Relaxed structures: SnGe3Se3Te

In SnGe3Se3Te, one Sn atom in 4 was replaced by Cu, Ga or Sb. All runs used one cell of 32 atoms, in which the atoms and the lattice relaxed.

SnGe3Se3Te (R3m), relaxed in r2SCAN:
{"group": "R3m", "cell": {"a": 4.06, "c": 43.551}, "sites": [["Ge", "3a", 0, 0, 0.0014], ["Ge", "3a", 0, 0, 0.4912], ["Ge", "3a", 0, 0, 0.7464], ["Se", "3a", 0, 0, 0.1287], ["Se", "3a", 0, 0, 0.3839], ["Se", "3a", 0, 0, 0.8735], ["Sn", "3a", 0, 0, 0.2414], ["Te", "3a", 0, 0, 0.6336]]}

Cu substituting for Sn in SnGe3Se3Te (R3m), 1 in 4, relaxed in r2SCAN:
{"group": "R3m", "cell": {"a": 7.976, "c": 45.187}, "sites": [["Cu", "3a", 0, 0, 0.2165], ["Ge", "3a", 0, 0, 0.0019], ["Ge", "3a", 0, 0, 0.4923], ["Ge", "3a", 0, 0, 0.7479], ["Ge", "9b", 0.0003, 0.5002, 0.7476], ["Ge", "9b", 0.0004, 0.5002, 0.4912], ["Ge", "9b", 0.0008, 0.5004, 0.0025], ["Se", "3a", 0, 0, 0.1288], ["Se", "3a", 0, 0, 0.3854], ["Se", "3a", 0, 0, 0.8726], ["Se", "9b", 0.1667, 0.3335, 0.7189], ["Se", "9b", 0.1672, 0.3343, 0.4624], ["Se", "9b", 0.1676, 0.3352, 0.208], ["Sn", "9b", 0.1671, 0.3342, 0.5736], ["Te", "3a", 0, 0, 0.6356], ["Te", "9b", 0.1682, 0.3363, 0.9689]]}

Cu substituting for Sn in SnGe3Se3Te (R3m), 1 in 4, relaxed in PBEsol (doubtful: it relaxed to a cell whose proportions differ from the given one's by over 8%):
{"group": "R3m", "cell": {"a": 7.985, "c": 41.232}, "sites": [["Cu", "3a", 0, 0, 0.2808], ["Ge", "3a", 0, 0, 0.0062], ["Ge", "3a", 0, 0, 0.4981], ["Ge", "3a", 0, 0, 0.7512], ["Ge", "9b", 0.0001, 0.5001, 0.0058], ["Ge", "9b", 0.1676, 0.3352, 0.0843], ["Ge", "9b", 0.1681, 0.3363, 0.829], ["Se", "3a", 0, 0, 0.1169], ["Se", "3a", 0, 0, 0.3726], ["Se", "3a", 0, 0, 0.6281], ["Se", "9b", 0.0004, 0.5002, 0.1174], ["Se", "9b", 0.0004, 0.5002, 0.3726], ["Se", "9b", 0.1678, 0.3357, 0.96], ["Sn", "9b", 0.1669, 0.3339, 0.5893], ["Te", "3a", 0, 0, 0.8668], ["Te", "9b", 0.0072, 0.5036, 0.868]]}

Cu substituting for Sn in SnGe3Se3Te (R3m), 1 in 4, relaxed in HSE06:
{"group": "R3m", "cell": {"a": 7.985, "c": 44.221}, "sites": [["Cu", "3a", 0, 0, 0.2827], ["Ge", "3a", 0, 0, 0.007], ["Ge", "3a", 0, 0, 0.4975], ["Ge", "3a", 0, 0, 0.7519], ["Ge", "9b", 0.1671, 0.3341, 0.0856], ["Ge", "9b", 0.1672, 0.3344, 0.3417], ["Ge", "9b", 0.1675, 0.3349, 0.8305], ["Se", "3a", 0, 0, 0.1154], ["Se", "3a", 0, 0, 0.3716], ["Se", "3a", 0, 0, 0.6275], ["Se", "9b", 0.0002, 0.5001, 0.1152], ["Se", "9b", 0.0019, 0.501, 0.3712], ["Se", "9b", 0.0042, 0.5021, 0.6258], ["Sn", "9b", 0.0002, 0.5001, 0.259], ["Te", "3a", 0, 0, 0.8648], ["Te", "9b", 0.0028, 0.5014, 0.8649]]}

Ga substituting for Sn in SnGe3Se3Te (R3m), 1 in 4, relaxed in r2SCAN:
{"group": "R3m", "cell": {"a": 8.042, "c": 43.385}, "sites": [["Ga", "3a", 0, 0, 0.2581], ["Ge", "3a", 0, 0, 0.0062], ["Ge", "3a", 0, 0, 0.4997], ["Ge", "3a", 0, 0, 0.7527], ["Ge", "9b", "1/6", 0.3333, 0.3416], ["Ge", "9b", 0.1668, 0.3337, 0.0864], ["Ge", "9b", 0.1675, 0.335, 0.8322], ["Se", "3a", 0, 0, 0.1163], ["Se", "3a", 0, 0, 0.3717], ["Se", "3a", 0, 0, 0.6273], ["Se", "9b", 0, 0.5, 0.3711], ["Se", "9b", 0.1667, 0.3334, 0.4495], ["Se", "9b", 0.1693, 0.3386, 0.9595], ["Sn", "9b", 0.1677, 0.3354, 0.5925], ["Te", "3a", 0, 0, 0.867], ["Te", "9b", 0.0026, 0.5013, 0.8676]]}

Ga substituting for Sn in SnGe3Se3Te (R3m), 1 in 4, relaxed in PBEsol:
{"group": "R3m", "cell": {"a": 8.023, "c": 40.761}, "sites": [["Ga", "3a", 0, 0, 0.2569], ["Ge", "3a", 0, 0, 0.0044], ["Ge", "3a", 0, 0, 0.4979], ["Ge", "3a", 0, 0, 0.7509], ["Ge", "9b", 0.0001, 0.5, 0.0068], ["Ge", "9b", 0.1671, 0.3342, 0.0847], ["Ge", "9b", 0.1675, 0.335, 0.8296], ["Se", "3a", 0, 0, 0.1181], ["Se", "3a", 0, 0, 0.3736], ["Se", "3a", 0, 0, 0.6295], ["Se", "9b", 0.0002, 0.5001, 0.118], ["Se", "9b", 0.1669, 0.3337, 0.7065], ["Se", "9b", 0.1699, 0.3399, 0.9618], ["Sn", "9b", 0.1674, 0.3348, 0.5907], ["Te", "3a", 0, 0, 0.868], ["Te", "9b", 0.0046, 0.5023, 0.8689]]}

Sb substituting for Sn in SnGe3Se3Te (R3m), 1 in 4, relaxed in r2SCAN:
{"group": "R3m", "cell": {"a": 8.1, "c": 43.84}, "sites": [["Ge", "3a", 0, 0, 0.2461], ["Ge", "3a", 0, 0, 0.5009], ["Ge", "3a", 0, 0, 0.9907], ["Ge", "9b", 0.1668, 0.3337, 0.5794], ["Ge", "9b", 0.167, 0.3339, 0.3242], ["Ge", "9b", 0.1671, 0.3341, 0.8352], ["Sb", "3a", 0, 0, 0.7388], ["Se", "3a", 0, 0, 0.3742], ["Se", "3a", 0, 0, 0.6286], ["Se", "3a", 0, 0, 0.8839], ["Se", "9b", 0.0002, 0.5001, 0.3736], ["Se", "9b", 0.0004, 0.5002, 0.6287], ["Se", "9b", 0.1667, 0.3335, 0.217], ["Sn", "9b", 0.1686, 0.3371, 0.0758], ["Te", "3a", 0, 0, 0.1343], ["Te", "9b", 0.1679, 0.3358, 0.4669]]}

Sb substituting for Sn in SnGe3Se3Te (R3m), 1 in 4, relaxed in PBEsol:
{"group": "R3m", "cell": {"a": 8.075, "c": 40.882}, "sites": [["Ge", "3a", 0, 0, 0.2518], ["Ge", "3a", 0, 0, 0.5075], ["Ge", "3a", 0, 0, 0.9959], ["Ge", "9b", 0.0007, 0.5003, 0.2518], ["Ge", "9b", 0.0009, 0.5004, 0.5073], ["Ge", "9b", 0.0012, 0.5006, 0.9958], ["Sb", "3a", 0, 0, 0.7577], ["Se", "3a", 0, 0, 0.1292], ["Se", "3a", 0, 0, 0.6179], ["Se", "3a", 0, 0, 0.8735], ["Se", "9b", 0.0002, 0.5001, 0.6181], ["Se", "9b", 0.1672, 0.3343, 0.2066], ["Se", "9b", 0.1674, 0.3348, 0.4622], ["Sn", "9b", 0.003, 0.5015, 0.7565], ["Te", "3a", 0, 0, 0.3675], ["Te", "9b", 0.0021, 0.501, 0.368]]}
